Relaxed structures: Ga2B5P6Sb

One point defect at a time was put into Ga2B5P6Sb: Ga-on-B antisite (site 1 of 5); P vacancy (site 6 of 6); Ga vacancy (4-fold site). The perfect cell has 42 atoms. Its lattice was held, and the atoms relaxed.

Ga2B5P6Sb (R3m), relaxed in r2SCAN:
{"group": "R3m", "cell": {"a": 3.463, "c": 60.25}, "sites": [["B", "3a", 0, 0, 0.1373], ["B", "3a", 0, 0, 0.2867], ["B", "3a", 0, 0, 0.4277], ["B", "3a", 0, 0, 0.5775], ["B", "3a", 0, 0, 0.718], ["Ga", "3a", 0, 0, 0.0024], ["Ga", "3a", 0, 0, 0.853], ["P", "3a", 0, 0, 0.0411], ["P", "3a", 0, 0, 0.1699], ["P", "3a", 0, 0, 0.3193], ["P", "3a", 0, 0, 0.4603], ["P", "3a", 0, 0, 0.6096], ["P", "3a", 0, 0, 0.7507], ["Sb", "3a", 0, 0, 0.8965]]}

Ga2B5P6Sb (R3m), relaxed in PBEsol:
{"group": "R3m", "cell": {"a": 3.442, "c": 60.102}, "sites": [["B", "3a", 0, 0, 0.137], ["B", "3a", 0, 0, 0.2866], ["B", "3a", 0, 0, 0.4276], ["B", "3a", 0, 0, 0.5777], ["B", "3a", 0, 0, 0.7181], ["Ga", "3a", 0, 0, 0.0027], ["Ga", "3a", 0, 0, 0.8531], ["P", "3a", 0, 0, 0.0415], ["P", "3a", 0, 0, 0.1696], ["P", "3a", 0, 0, 0.3191], ["P", "3a", 0, 0, 0.4602], ["P", "3a", 0, 0, 0.6097], ["P", "3a", 0, 0, 0.7508], ["Sb", "3a", 0, 0, 0.8964]]}

A neutral Ga-on-B antisite (site 1 of 5) in Ga2B5P6Sb (R3m), 42-atom cell, relaxed in r2SCAN:
42
Lattice="-5.1941 -2.9988 0 5.1941 -2.9988 0 1.7314 0.9996 20.0833" pbc="T T T"
P -3.463 -2.025 0.892
P 0.023 -1.986 0.892
P 3.44 -1.986 0.892
B -3.463 -2.014 2.845
B 0.013 -1.992 2.845
B 3.45 -1.992 2.845
P 0.001 -3.999 3.454
P 3.463 -3.998 3.454
P 1.731 -1 3.476
B 0.001 -3.999 5.38
B 3.463 -3.997 5.38
B 1.73 -1 5.397
Sb -1.729 -2.997 6.237
Sb 1.731 -3.002 6.243
Sb 5.192 -2.997 6.243
Ga -1.73 -2.998 8.826
Ga 1.731 -3 8.839
Ga 5.193 -2.998 8.839
P -3.459 -2.003 9.814
P -0.004 -2.001 9.814
P 3.462 -1.994 9.814
B -3.461 -2.001 11.769
B -0.001 -2 11.769
B 3.462 -1.997 11.769
P 0.016 -4.008 12.381
P 3.463 -3.98 12.381
P 1.716 -1.009 12.382
B 0.012 -4.005 14.336
B 3.463 -3.984 14.336
B 1.719 -1.007 14.337
P -1.731 -2.999 14.826
P 1.731 -2.999 15
P 0 0 15
B 1.731 -2.999 16.995
B 0 0 16.995
Ga -1.731 -2.999 17.086
P 1.516 -4.874 17.681
P 3.463 -2.248 17.681
P 0.215 -1.875 17.681
Ga 1.696 -4.978 19.996
Ga 0.035 -1.979 19.996
Ga 3.463 -2.04 19.996

A neutral Ga-on-B antisite (site 1 of 5) in Ga2B5P6Sb (R3m), 42-atom cell, relaxed in PBEsol:
42
Lattice="-5.1624 -2.9805 0 5.1624 -2.9805 0 1.7208 0.9935 20.0341" pbc="T T T"
P -3.441 -2.016 0.898
P 0.025 -1.973 0.898
P 3.416 -1.972 0.898
B -3.442 -2.003 2.843
B 0.013 -1.979 2.843
B 3.428 -1.979 2.843
P 0.001 -3.975 3.439
P 3.441 -3.973 3.439
P 1.72 -0.994 3.466
B 0.001 -3.975 5.359
B 3.441 -3.972 5.359
B 1.719 -0.994 5.38
Sb -1.718 -2.979 6.223
Sb 1.721 -2.984 6.232
Sb 5.159 -2.979 6.232
Ga -1.719 -2.979 8.801
Ga 1.721 -2.982 8.818
Ga 5.161 -2.979 8.818
P -3.436 -1.991 9.808
P -0.004 -1.989 9.808
P 3.441 -1.98 9.808
B -3.438 -1.99 11.756
B -0.003 -1.989 11.756
B 3.441 -1.982 11.756
P 0.016 -3.983 12.355
P 3.442 -3.956 12.355
P 1.705 -1.002 12.356
B 0.014 -3.982 14.306
B 3.442 -3.958 14.306
B 1.707 -1.001 14.307
P -1.721 -2.98 14.78
P 1.721 -2.98 14.956
P 0 0 14.956
B 1.721 -2.981 16.94
B 0 0 16.94
Ga -1.721 -2.98 17.041
P 1.496 -4.838 17.624
P 3.442 -2.247 17.624
P 0.225 -1.857 17.624
Ga 1.683 -4.946 19.93
Ga 0.037 -1.965 19.93
Ga 3.441 -2.03 19.93

A neutral P vacancy (site 6 of 6) in Ga2B5P6Sb (R3m), 42-atom cell, relaxed in r2SCAN:
41
Lattice="-5.1941 -2.9988 0 5.1941 -2.9988 0 1.7314 0.9996 20.0833" pbc="T T T"
P 0 -1.999 0.801
P 3.463 -1.999 0.801
B 0 -1.999 2.763
B 3.463 -1.999 2.763
B -3.463 -1.999 2.974
P 0.015 -4.007 3.394
P -1.747 -1.009 3.394
P 1.731 -0.982 3.394
B -0.003 -3.998 5.338
B -1.73 -0.999 5.339
B 1.731 -1.002 5.338
Sb -1.735 -2.997 6.214
Sb 1.731 -3.003 6.214
Sb 0.003 0.002 6.214
Ga -1.732 -2.998 8.843
Ga 1.732 -3 8.843
Ga 0.003 0.002 8.843
P -3.462 -1.999 9.843
P 0 -1.999 9.838
P 3.463 -1.999 9.838
B -3.463 -1.999 11.813
B 0 -1.999 11.81
B 3.463 -1.999 11.81
P 0 -3.998 12.435
P -1.731 -0.999 12.438
P 1.731 -1 12.435
B 0 -3.998 14.405
B -1.731 -0.999 14.411
B 1.731 -1 14.405
P -1.731 -3.005 15.034
P 1.726 -2.996 15.034
P 0.006 0.003 15.034
B -1.731 -2.992 17.005
B 1.737 -3.002 17.005
B -0.006 -0.003 17.005
P -3.447 -1.99 17.625
P -0.015 -1.99 17.625
P 3.463 -2.017 17.625
Ga 3.463 -2.37 20.004
Ga -3.142 -1.814 20.004
Ga -0.321 -1.814 20.004

A neutral P vacancy (site 6 of 6) in Ga2B5P6Sb (R3m), 42-atom cell, relaxed in PBEsol:
41
Lattice="-5.1624 -2.9805 0 5.1624 -2.9805 0 1.7208 0.9935 20.0341" pbc="T T T"
P 0 -1.987 0.799
P 3.442 -1.987 0.799
B 0 -1.987 2.752
B 3.441 -1.987 2.752
B -3.442 -1.987 2.931
P 0.013 -3.982 3.366
P -1.734 -1.001 3.366
P 1.72 -0.979 3.366
B -0.002 -3.973 5.304
B -1.719 -0.993 5.305
B 1.72 -0.996 5.304
Sb -1.724 -2.979 6.187
Sb 1.72 -2.985 6.187
Sb 0.003 0.002 6.187
Ga -1.723 -2.98 8.808
Ga 1.72 -2.983 8.808
Ga 0.003 0.002 8.808
P -3.441 -1.986 9.838
P 0 -1.987 9.832
P 3.442 -1.988 9.832
B -3.441 -1.987 11.801
B 0 -1.987 11.798
B 3.442 -1.987 11.798
P 0 -3.974 12.415
P -1.72 -0.993 12.419
P 1.721 -0.994 12.415
B 0 -3.974 14.382
B -1.72 -0.993 14.389
B 1.721 -0.994 14.382
P -1.721 -2.987 15.003
P 1.715 -2.977 15.003
P 0.006 0.004 15.003
B -1.721 -2.976 16.972
B 1.725 -2.983 16.972
B -0.004 -0.002 16.972
P -3.427 -1.978 17.581
P -0.014 -1.978 17.58
P 3.442 -2.004 17.58
Ga 3.442 -2.374 19.962
Ga -3.106 -1.793 19.963
Ga -0.335 -1.793 19.962

A neutral Ga vacancy (4-fold site) in Ga2B5P6Sb (R3m), 42-atom cell, relaxed in r2SCAN:
41
Lattice="-5.1941 -2.9988 0 5.1941 -2.9988 0 1.7314 0.9996 20.0833" pbc="T T T"
P -3.763 -2.172 0.8
P 3.761 -2.17 0.801
P 0.002 -1.656 0.801
B -3.496 -2.019 2.748
B 0 -1.961 2.748
B 3.496 -2.018 2.748
P 0 -3.991 3.397
P -1.738 -1.004 3.397
P 1.738 -1.004 3.397
B 0 -3.987 5.332
B -1.742 -1.006 5.332
B 1.742 -1.006 5.332
Sb -1.731 -2.999 6.221
Sb 1.731 -2.999 6.221
Sb 0 0 6.192
Ga -1.731 -2.999 8.847
Ga 1.731 -2.999 8.847
Ga 0 0 8.83
P -3.466 -2.001 9.857
P 0 -1.996 9.859
P 3.466 -2.001 9.859
B -3.464 -2 11.828
B 0 -1.998 11.831
B 3.464 -2 11.831
P 0 -3.998 12.459
P -1.732 -1 12.459
P 1.732 -0.999 12.459
B 0.002 -3.999 14.429
B -1.734 -1.001 14.429
B 1.732 -0.997 14.429
P -1.735 -2.997 15.055
P 1.731 -3.003 15.055
P 0.003 0.002 15.055
B -1.753 -2.986 17.035
B 1.731 -3.024 17.035
B 0.022 0.012 17.034
P -3.463 -1.999 17.644
P 0 -1.999 17.633
P 3.463 -1.999 17.633
Ga 0 -1.998 19.996
Ga 3.463 -2 19.996

A neutral Ga vacancy (4-fold site) in Ga2B5P6Sb (R3m), 42-atom cell, relaxed in PBEsol:
41
Lattice="-5.1624 -2.9805 0 5.1624 -2.9805 0 1.7208 0.9935 20.0341" pbc="T T T"
P -3.776 -2.18 0.786
P 3.777 -2.181 0.785
P 0 -1.6 0.785
B -3.476 -2.007 2.73
B 3.477 -2.007 2.73
B 0 -1.947 2.73
P 0 -3.962 3.367
P -1.731 -0.999 3.368
P 1.731 -0.999 3.367
B 0 -3.959 5.3
B -1.733 -1.001 5.3
B 1.734 -1.001 5.3
Sb -1.72 -2.98 6.197
Sb 1.721 -2.98 6.197
Sb 0 0 6.158
Ga -1.721 -2.981 8.815
Ga 1.721 -2.98 8.815
Ga 0 0 8.792
P -3.446 -1.99 9.853
P 0 -1.982 9.855
P 3.446 -1.99 9.855
B -3.443 -1.988 11.817
B 0 -1.985 11.821
B 3.443 -1.988 11.821
P 0 -3.974 12.441
P -1.722 -0.994 12.441
P 1.721 -0.993 12.441
B 0.001 -3.975 14.408
B -1.723 -0.995 14.408
B 1.721 -0.992 14.408
P -1.725 -2.978 15.027
P 1.721 -2.985 15.027
P 0.004 0.002 15.027
B -1.742 -2.969 17.002
B 1.72 -3.005 17.002
B 0.021 0.012 17.002
P -3.442 -1.987 17.626
P 0 -1.987 17.584
P 3.441 -1.987 17.584
Ga 0 -1.987 19.947
Ga 3.442 -1.987 19.947
